Relaxed structures: MoWFe2Ga4Ge4

In MoWFe2Ga4Ge4, every Mo atom was replaced by Cr or Nb. Each began in the structure of MoWFe2Ga4Ge4, and the atoms and the lattice relaxed within its symmetry.

MoWFe2Ga4Ge4 (I-42m), spin-polarized, unstable to distortion according to a learned potential, relaxed in LDA (VASP):
{"group": "I-42m", "cell": {"a": 5.616, "c": 11.567}, "sites": [["Fe", "4c", 0, 0.5, 0], ["Ga", "8i", 0.2488, 0.2488, 0.3518], ["Ge", "8i", 0.2499, 0.2499, 0.6391], ["Mo", "2b", 0, 0, 0.5], ["W", "2a", 0, 0, 0]]}
